Relaxed structures: CaNi4Sb2

Films of CaNi4Sb2 with (100) faces were cut to different thicknesses. Each has the bulk's composition, and bare surfaces. Indices refer to the conventional cell of the ordered crystal (P42/mnm). The in-plane lattice was held at the bulk's, and all atoms relaxed.

CaNi4Sb2 (P42/mnm), relaxed in PBEsol:
{"group": "P4_2/mnm", "cell": {"a": 7.521, "c": 3.935}, "sites": [["Ca", "2a", 0, 0, 0], ["Ni", "8i", 0.0874, 0.3598, 0.5], ["Sb", "4f", 0.2192, 0.7808, 0.5]]}

The (100) surface of CaNi4Sb2 (P42/mnm), 3.8 Å film, relaxed in r2SCAN:
7
Lattice="7.6244 0 0 0 3.9233 0 0 0 16.2971" pbc="T T F"
Sb 5.777 0 6.411
Ni 6.991 1.962 7.223
Ni 0.981 0 7.549
Ca 3.812 1.962 8.149
Ni 6.644 0 8.749
Ni 0.633 1.962 9.074
Sb 1.848 0 9.886

The (100) surface of CaNi4Sb2 (P42/mnm), 3.8 Å film, relaxed in PBEsol:
7
Lattice="7.5212 0 0 0 3.9349 0 0 0 16.2971" pbc="T T F"
Sb 5.698 0 6.408
Ni 6.891 1.967 7.223
Ni 0.977 0 7.549
Ca 3.761 1.967 8.149
Ni 6.544 0 8.748
Ni 0.63 1.967 9.074
Sb 1.823 0 9.889

The (100) surface of CaNi4Sb2 (P42/mnm), 7.5 Å film, relaxed in r2SCAN:
14
Lattice="7.6244 0 0 0 3.9233 0 0 0 20.0577" pbc="T T F"
Sb 6.356 0 6.128
Ni 6.808 1.962 7.524
Ni 0.68 0 7.747
Ca 3.918 1.962 7.846
Ni 6.087 0 8.768
Ni 0.653 1.962 9.339
Sb 2.183 0 9.71
Sb 5.996 1.962 10.348
Ni 4.465 0 10.718
Ni 2.275 1.962 11.29
Ca 0.106 0 12.212
Ni 4.492 1.962 12.31
Ni 2.996 0 12.534
Sb 2.544 1.962 13.929

The (100) surface of CaNi4Sb2 (P42/mnm), 7.5 Å film, relaxed in PBEsol:
14
Lattice="7.5212 0 0 0 3.9349 0 0 0 20.0577" pbc="T T F"
Sb 6.601 0 6.079
Ni 6.807 1.967 7.54
Ca 3.537 1.967 7.826
Ni 0.724 0 7.959
Ni 5.677 0 8.441
Ni 0.804 1.967 9.36
Sb 2.176 0 10.036
Sb 5.937 1.967 10.021
Ni 4.564 0 10.698
Ni 1.916 1.967 11.617
Ni 4.484 1.967 12.098
Ca 7.297 0 12.232
Ni 3.046 0 12.517
Sb 2.84 1.967 13.979

The (100) surface of CaNi4Sb2 (P42/mnm), 11.3 Å film, relaxed in r2SCAN:
21
Lattice="7.6244 0 0 0 3.9233 0 0 0 23.8184" pbc="T T F"
Sb 5.873 0 6.244
Ca 3.363 1.962 7.162
Ni 6.419 1.962 7.675
Ni 4.795 0 8.551
Ni 7.232 0 8.805
Sb 2.302 0 9.551
Ni 0.723 1.962 9.558
Sb 5.757 1.962 10.071
Ni 4.452 0 10.956
Ni 2.723 1.962 11.266
Ca 0 0 11.909
Ni 4.902 1.962 12.552
Ni 3.172 0 12.863
Sb 1.867 1.962 13.747
Sb 5.323 0 14.267
Ni 6.901 1.962 14.26
Ni 0.393 0 15.013
Ni 2.829 0 15.267
Ni 1.205 1.962 16.143
Ca 4.261 1.962 16.656
Sb 1.751 0 17.575

The (100) surface of CaNi4Sb2 (P42/mnm), 11.3 Å film, relaxed in PBEsol:
21
Lattice="7.5212 0 0 0 3.9349 0 0 0 23.8184" pbc="T T F"
Sb 5.879 0 6.284
Ca 3.313 1.967 7.249
Ni 6.327 1.967 7.7
Ni 4.769 0 8.569
Ni 7.235 0 8.742
Sb 2.301 0 9.586
Ni 0.734 1.967 9.579
Sb 5.696 1.967 10.082
Ni 4.439 0 10.985
Ni 2.703 1.967 11.254
Ca 0 0 11.909
Ni 4.818 1.967 12.564
Ni 3.082 0 12.834
Sb 1.826 1.967 13.736
Sb 5.22 0 14.232
Ni 6.788 1.967 14.239
Ni 0.286 0 15.077
Ni 2.753 0 15.249
Ni 1.194 1.967 16.118
Ca 4.208 1.967 16.57
Sb 1.642 0 17.534
